Crystal record: TiZrMoIr (F-43m)

This crystal was modelled from TiTaMoIr (F-43m) by replacing Ta by Zr.

Our DFT code relaxed the cell in r2SCAN, with our DFT code's soft PAW datasets, plane waves to 500 eV, Gaussian smearing of 0.1 eV. A copy was also relaxed with PBEsol (our DFT code).

Computing times, on virtual CPUs of a shared AMD EPYC server
Method | k-points | One run
r2SCAN (our DFT code) | 11×11×11 | 35 s on 1 CPU
PBEsol (our DFT code) | 11×11×11 | 18 s on 1 CPU
rMS-RPBEl (VASP) | 11×11×11 | not given
TPSS (VASP) | 11×11×11 | not given
HSE06 (our DFT code) | 9×9×9 | 55 s on 4 CPUs
One run is the wall time to compute the 4-atom cell from scratch, at fixed geometry with those k-points, plus any analysis of its bands, orbitals and charges, which differs between methods.

The plasma energy is the unscreened one, from the bands' slopes on the Fermi surface, which was sampled on a fine grid of its own, and not on the k-mesh. It is not the plasmon's energy, which is shifted by transitions between bands. Among metals that have been measured, Drude fits to optical data mostly come within 10% of such values for simple and noble metals. They are up to about 40% lower for transition metals and their compounds, and lower still for strongly correlated ones. Spin-orbit coupling can matter with Ir: in tests on metals with 5d elements, it lowered the plasma energy by 5% typically and 17% at most. The resistivity is only the part that phonons cause in a perfect, ordered crystal, by the Boltzmann equation with harmonic phonons and no thermal expansion. In tests, half of 74 compounds measured 1.1 to 2 times r2SCAN's value, or 1.2 to 2.1 times PBEsol's, in part from their defects. A quarter measured more, carbides often several times as much, and a few about a third less than was computed. Spin-orbit coupling is left out, and can matter with Ir: in tests with Ta, W, Re, Ir and Pt, leaving it out put the resistivity 4 to 36% low.

The crystal is cubic (F-43m). Its primitive cell in POSCAR format:
TiZrMoIr
1.0
0 3.206 3.206
3.206 0 3.206
3.206 3.206 0
Ti Mo Zr Ir
1 1 1 1
Direct
0 0 0
0.75 0.75 0.75
0.5 0.5 0.5
0.25 0.25 0.25

At 0 K, r2SCAN finds no imaginary vibration in a supercell of 256 atoms.

Formation energy (eV/atom): r2SCAN gives −0.583, PBEsol gives −0.536
Volume per atom (Å³): r2SCAN gives 16.48, PBEsol gives 16.09
Resistivity from phonons at 300 K (mean over directions), in μΩ cm: r2SCAN gives 23.5, PBEsol gives 25.3
Drude plasma energy (mean over directions), in eV: r2SCAN gives 5.03, PBEsol gives 5.15

It has no band gap in r2SCAN. It has none in HSE06 either.